Relaxed structures: LiNbFeSn

Films of LiNbFeSn with (110) faces were cut to different thicknesses. Each has the bulk's composition, and bare surfaces. The in-plane lattice was held at the bulk's, and all atoms relaxed.

The (110) surface of LiNbFeSn (F-43m), 4.3 Å film, spin-polarized, relaxed in r2SCAN:
8
Lattice="6.1192 0 0 0 4.327 0 0 0 15.1511" pbc="T T F"
Li 3.202 2.163 5.202
Sn 1.589 0 6.278
Fe 5.937 2.163 6.309
Nb 4.57 0 6.925
Nb 1.51 2.163 8.226
Fe 2.877 0 8.843
Sn 4.649 2.163 8.874
Li 0.142 0 9.95

The (110) surface of LiNbFeSn (F-43m), 4.3 Å film, spin-polarized, relaxed in PBEsol:
8
Lattice="6.0842 0 0 0 4.3022 0 0 0 15.1511" pbc="T T F"
Li 3.139 2.151 5.321
Sn 1.527 0 6.317
Fe 5.949 2.151 6.56
Nb 4.596 0 6.902
Nb 1.554 2.151 8.249
Fe 2.906 0 8.592
Sn 4.569 2.151 8.835
Li 0.096 0 9.83

The (110) surface of LiNbFeSn (F-43m), 6.5 Å film, spin-polarized, relaxed in r2SCAN:
12
Lattice="6.1192 0 0 0 4.327 0 0 0 17.3022" pbc="T T F"
Li 2.845 2.163 5.188
Sn 1.565 0 6.382
Nb 4.564 0 6.586
Fe 6.098 2.163 6.554
Li 0.148 0 8.651
Fe 3.16 0 8.651
Nb 1.701 2.163 8.651
Sn 4.621 2.163 8.651
Nb 4.564 0 10.716
Fe 6.098 2.163 10.748
Sn 1.565 0 10.92
Li 2.845 2.163 12.114

The (110) surface of LiNbFeSn (F-43m), 6.5 Å film, spin-polarized, relaxed in PBEsol (doubtful):
12
Lattice="6.0842 0 0 0 4.3022 0 0 0 17.3022" pbc="T T F"
Li 2.904 2.151 5.34
Sn 1.534 0 6.422
Fe 6.065 2.151 6.61
Nb 4.52 0 6.667
Li 0.146 0 8.651
Fe 3.14 0 8.651
Nb 1.654 2.151 8.651
Sn 4.561 2.151 8.651
Nb 4.52 0 10.636
Fe 6.065 2.151 10.692
Sn 1.534 0 10.881
Li 2.904 2.151 11.962

The (110) surface of LiNbFeSn (F-43m), 8.6 Å film, spin-polarized, relaxed in r2SCAN:
16
Lattice="6.1192 0 0 0 4.327 0 0 0 19.4533" pbc="T T F"
Li 2.857 2.163 5.1
Sn 1.534 0 6.322
Fe 6.041 2.163 6.485
Nb 4.494 0 6.586
Nb 1.666 2.163 8.54
Li 0.086 0 8.627
Sn 4.646 2.163 8.646
Fe 3.153 0 8.661
Sn 1.586 0 10.807
Fe 0.094 2.163 10.792
Li 3.146 2.163 10.827
Nb 4.726 0 10.913
Nb 1.435 2.163 12.868
Fe 2.981 0 12.969
Sn 4.594 2.163 13.132
Li 5.916 0 14.353

The (110) surface of LiNbFeSn (F-43m), 8.6 Å film, spin-polarized, relaxed in PBEsol:
16
Lattice="6.0842 0 0 0 4.3022 0 0 0 19.4533" pbc="T T F"
Li 2.888 2.151 5.294
Sn 1.506 0 6.396
Fe 6.03 2.151 6.584
Nb 4.485 0 6.674
Nb 1.636 2.151 8.528
Fe 3.115 0 8.63
Li 0.074 0 8.677
Sn 4.604 2.151 8.693
Sn 1.562 0 10.761
Fe 0.072 2.151 10.824
Li 3.116 2.151 10.777
Nb 4.678 0 10.925
Nb 1.443 2.151 12.779
Fe 2.988 0 12.869
Sn 4.548 2.151 13.058
Li 5.93 0 14.159
